Relaxed structures: WAs2

Films of WAs2 with (010) faces were cut to different thicknesses. Each has the bulk's composition, and bare surfaces. The in-plane lattice was held at the bulk's, and all atoms relaxed.

The (010) surface of WAs2 (Cmc21), 5.9 Å film, relaxed in r2SCAN (VASP):
6
Lattice="5.308 0 0 0 3.2993 0 0 0 17.8345" pbc="T T F"
As 4.061 0 6.595
As 1.829 0 7.77
W 5.192 1.65 8.237
W 2.538 1.65 9.598
As 4.483 0 10.064
As 1.407 0 11.24

The (010) surface of WAs2 (Cmc21), 5.9 Å film, relaxed in PBEsol (GPAW):
6
Lattice="5.2809 0 0 0 3.2623 0 0 0 17.8345" pbc="T T F"
As 4.043 0 6.576
As 1.82 0 7.765
W 5.163 1.631 8.241
W 2.522 1.631 9.594
As 4.461 0 10.07
As 1.402 0 11.259

The (010) surface of WAs2 (Cmc21), 17.6 Å film, relaxed in r2SCAN (VASP):
18
Lattice="5.308 0 0 0 3.2993 0 0 0 29.5433" pbc="T T F"
As 3.954 0 6.445
W 5.26 1.65 7.947
As 1.986 0 8.034
As 4.627 0 9.751
W 2.642 1.65 9.964
As 1.127 0 11.303
As 3.734 1.65 12.381
W 5.293 0 13.657
As 1.97 1.65 14.004
As 4.624 1.65 15.539
W 2.639 0 15.886
As 1.08 1.65 17.163
As 3.781 0 18.241
W 5.296 1.65 19.579
As 1.973 0 19.793
As 4.64 0 21.509
W 2.606 1.65 21.596
As 1.3 0 23.098

The (010) surface of WAs2 (Cmc21), 17.6 Å film, relaxed in PBEsol (GPAW):
18
Lattice="5.2809 0 0 0 3.2623 0 0 0 29.5433" pbc="T T F"
As 3.941 0 6.45
As 1.973 0 8.035
W 5.233 1.631 7.97
As 4.602 0 9.776
W 2.619 1.631 9.97
As 1.131 0 11.341
As 3.719 1.631 12.356
W 5.258 0 13.661
As 1.961 1.631 13.998
As 4.601 1.631 15.545
W 2.618 0 15.883
As 1.078 1.631 17.187
As 3.772 0 18.202
W 5.259 1.631 19.573
As 1.962 0 19.767
As 4.613 0 21.508
W 2.592 1.631 21.573
As 1.3 0 23.093
